Relaxed structures: Y2NiAlO6

Biaxial strain was applied to Y2NiAlO6 in the (0001) plane. Positive strain is tensile. The atoms and the rest of the lattice relaxed, so that the only stress is the imposed one.

Y2NiAlO6 (R-3), -2% biaxial strain in the (0001) plane, spin-polarized, relaxed in PBEsol (VASP):
{"group": "R-3", "cell": {"a": 5.216, "c": 12.668}, "sites": [["Al", "3b", 0, 0, 0.5], ["Ni", "3a", 0, 0, 0], ["O", "18f", 0.0031, 0.4233, 0.2487], ["Y", "6c", 0, 0, 0.2485]]}

Y2NiAlO6 (R-3), -1% biaxial strain in the (0001) plane, spin-polarized, relaxed in PBEsol (VASP):
{"group": "R-3", "cell": {"a": 5.27, "c": 12.561}, "sites": [["Al", "3b", 0, 0, 0.5], ["Ni", "3a", 0, 0, 0], ["O", "18f", 0.0035, 0.4211, 0.2488], ["Y", "6c", 0, 0, 0.2482]]}

Y2NiAlO6 (R-3), +1% biaxial strain in the (0001) plane, spin-polarized, relaxed in PBEsol (VASP):
{"group": "R-3", "cell": {"a": 5.376, "c": 12.367}, "sites": [["Al", "3b", 0, 0, 0.5], ["Ni", "3a", 0, 0, 0], ["O", "18f", 0.0044, 0.4172, 0.249], ["Y", "6c", 0, 0, 0.2477]]}

Y2NiAlO6 (R-3), +2% biaxial strain in the (0001) plane, spin-polarized, relaxed in PBEsol (VASP):
{"group": "R-3", "cell": {"a": 5.429, "c": 12.276}, "sites": [["Al", "3b", 0, 0, 0.5], ["Ni", "3a", 0, 0, 0], ["O", "18f", 0.0047, 0.4155, 0.2491], ["Y", "6c", 0, 0, 0.2473]]}

Y2NiAlO6 (R-3), +2% biaxial strain in the (0001) plane, other dimensions held, spin-polarized, relaxed in PBEsol (VASP):
{"group": "R-3", "cell": {"a": 5.429, "c": 12.462}, "sites": [["Al", "3b", 0, 0, 0.5], ["Ni", "3a", 0, 0, 0], ["O", "18f", 0.0041, 0.4153, 0.2487], ["Y", "6c", 0, 0, 0.2469]]}
